Relaxed structures: Y5PtAu4

Films of Y5PtAu4 with (110) faces were cut to different thicknesses. Each has the bulk's composition, and bare surfaces. The in-plane lattice was held at the bulk's, and all atoms relaxed.

The (110) surface of Y5PtAu4 (P4/mmm), 5.0 Å film, relaxed in r2SCAN:
20
Lattice="17.6628 0 0 0 5.0647 0 0 0 15.5037" pbc="T T F"
Y 0 2.532 6.455
Y 3.556 2.532 6.463
Y 7.146 2.532 6.5
Y 10.517 2.532 6.5
Y 14.106 2.532 6.463
Au 1.769 0 6.744
Au 5.29 0 6.734
Au 12.373 0 6.734
Au 15.894 0 6.744
Pt 8.831 0 6.803
Pt 8.831 2.532 8.701
Au 1.769 2.532 8.759
Au 5.29 2.532 8.77
Au 12.373 2.532 8.77
Au 15.894 2.532 8.759
Y 0 0 9.049
Y 3.556 0 9.04
Y 7.146 0 9.003
Y 10.517 0 9.003
Y 14.106 0 9.04

The (110) surface of Y5PtAu4 (P4/mmm), 5.0 Å film, relaxed in PBEsol:
20
Lattice="17.5562 0 0 0 5.0074 0 0 0 15.5037" pbc="T T F"
Y 0 2.504 6.457
Y 3.54 2.504 6.463
Y 7.107 2.504 6.497
Y 10.449 2.504 6.497
Y 14.016 2.504 6.463
Au 1.761 0 6.773
Au 5.264 0 6.763
Pt 8.778 0 6.818
Au 12.292 0 6.763
Au 15.795 0 6.773
Au 1.761 2.504 8.73
Au 5.264 2.504 8.741
Pt 8.778 2.504 8.686
Au 12.292 2.504 8.741
Au 15.795 2.504 8.73
Y 0 0 9.046
Y 3.54 0 9.04
Y 7.107 0 9.006
Y 10.449 0 9.006
Y 14.016 0 9.04

The (110) surface of Y5PtAu4 (P4/mmm), 7.5 Å film, relaxed in r2SCAN:
30
Lattice="17.6628 0 0 0 5.0647 0 0 0 18.0074" pbc="T T F"
Y 0 2.532 6.454
Y 3.549 2.532 6.456
Y 7.139 2.532 6.539
Y 10.523 2.532 6.539
Y 14.114 2.532 6.456
Au 1.77 0 6.645
Au 15.892 0 6.645
Au 5.31 0 6.65
Au 12.353 0 6.65
Pt 8.831 0 6.767
Y 0 0 9.004
Y 3.551 0 9.004
Y 7.14 0 9.004
Y 10.522 0 9.004
Y 14.112 0 9.004
Au 1.754 2.532 9.004
Au 5.256 2.532 9.004
Pt 8.831 2.532 9.004
Au 12.407 2.532 9.004
Au 15.908 2.532 9.004
Pt 8.831 0 11.241
Au 1.77 0 11.363
Au 5.31 0 11.357
Au 12.353 0 11.357
Au 15.892 0 11.363
Y 7.139 2.532 11.468
Y 10.523 2.532 11.468
Y 0 2.532 11.553
Y 3.549 2.532 11.551
Y 14.114 2.532 11.551

The (110) surface of Y5PtAu4 (P4/mmm), 7.5 Å film, relaxed in PBEsol:
30
Lattice="17.5562 0 0 0 5.0074 0 0 0 18.0074" pbc="T T F"
Y 0 2.504 6.479
Y 3.534 2.504 6.477
Y 14.022 2.504 6.477
Y 7.101 2.504 6.553
Y 10.455 2.504 6.553
Au 1.762 0 6.681
Au 5.284 0 6.685
Au 12.273 0 6.685
Au 15.794 0 6.681
Pt 8.778 0 6.785
Y 0 0 9.004
Y 3.533 0 9.004
Y 7.096 0 9.004
Y 10.46 0 9.004
Y 14.023 0 9.004
Au 1.748 2.504 9.004
Au 5.237 2.504 9.004
Pt 8.778 2.504 9.004
Au 12.319 2.504 9.004
Au 15.808 2.504 9.004
Pt 8.778 0 11.223
Au 1.762 0 11.326
Au 5.284 0 11.323
Au 12.273 0 11.323
Au 15.794 0 11.326
Y 0 2.504 11.529
Y 3.534 2.504 11.53
Y 7.101 2.504 11.454
Y 10.455 2.504 11.454
Y 14.022 2.504 11.53
